Computed properties of VFe5Al2 (R-3m)

This crystal was derived from VMn5Al2 (R-3m) by replacing Mn by Fe.

The geometry is from PBEsol (420 eV cutoff) under symmetry constraints. Single-point runs followed with the hybrid HSE06 and the hybrid HISS. Values from the machine-learned potential MACE-MPA-0 follow a separate relaxation.

Computing times, on virtual CPUs of a shared Intel Xeon server
Method | k-points | One run
PBEsol | 11×11×11 | 2.5 min on 1 CPU
r2SCAN | 11×11×11 | 3.3 min on 1 CPU
HSE06 | 9×9×9 | 78 s on 16 CPUs
HISS | 9×9×9 | 67 s on 16 CPUs
MACE-MPA-0 | n/a | under 1 s on 1 CPU
PBEsol+DMFT (w2dynamics) | 10×10×10 | not given
One run is the wall time to compute the 8-atom cell from scratch, at fixed geometry with those k-points, plus any analysis of its bands, orbitals and charges, which differs between methods. DMFT's k-points and times are for primitive cells, which can have fewer atoms, and one run covers its bands and all the iterations of its loop.

HSE06 tends to make a metal's bands too wide and its moments too large, so a GGA is often nearer to measurement. HISS tends to make a metal's bands too wide and its moments too large, so a GGA is often nearer to measurement. HISS is a doubly range-separated hybrid on PBE, with exact exchange only at middle range. The density of states is a broadened average over interpolated bands, and can be 20% or more from the value at the Fermi level itself. Bulk VFe5Al2 was computed with one antiparallel order, which can lower its symmetry. At its relaxed geometry under PBEsol, the parallel order ends within 15 meV per magnetic atom, so the true order is left open. A review of the runs doubts the spin moment per atom, density of states and formation energy from HSE06 and HISS, as the run may have ended in a false, metastable or unconverged electronic or spin state.

The crystal is trigonal (R-3m). Its primitive cell in extended XYZ format, in Å:
8
Lattice="0 3.9728 0 -3.4405 1.9864 0 1.1468 -1.9864 6.4862" pbc="T T T"
Al 0 0 4.845
Al -2.294 3.973 1.641
V 0 0 0
Fe -1.147 1.986 3.243
Fe 0 0 2.422
Fe -2.294 3.973 4.064
Fe -1.147 1.986 0.814
Fe -1.147 1.986 5.673

At 0 K, MACE-MPA-0 finds no imaginary vibration in a supercell of 32 atoms.

Formation energy (eV/atom): MACE-MPA-0 gives −0.315
Spin moment per atom (μB): HSE06 gives 0.65, HISS gives 0.60
Volume per atom (Å³): MACE-MPA-0 gives 11.90
Bulk modulus (GPa): MACE-MPA-0 gives 192
Density of states at E_F (states/eV per atom): HSE06 gives 0.53, HISS gives 0.44

Dynamical mean-field theory (PBEsol+DMFT in w2dynamics; U = 6.6 eV and J = 0.82 eV on Fe d; U = 4.9 eV and J = 0.64 eV on V d) describes the paramagnet at 600 K. Such results depend on U and J. The paramagnet is a bad metal, in which d electrons of Fe scatter too strongly to form quasiparticles, so it has no mass enhancement. It has unscreened d moments of up to 2.2 μB.

A sample of this composition has been made, with a cell that fits Fm-3m (Maksimov et al., 2001).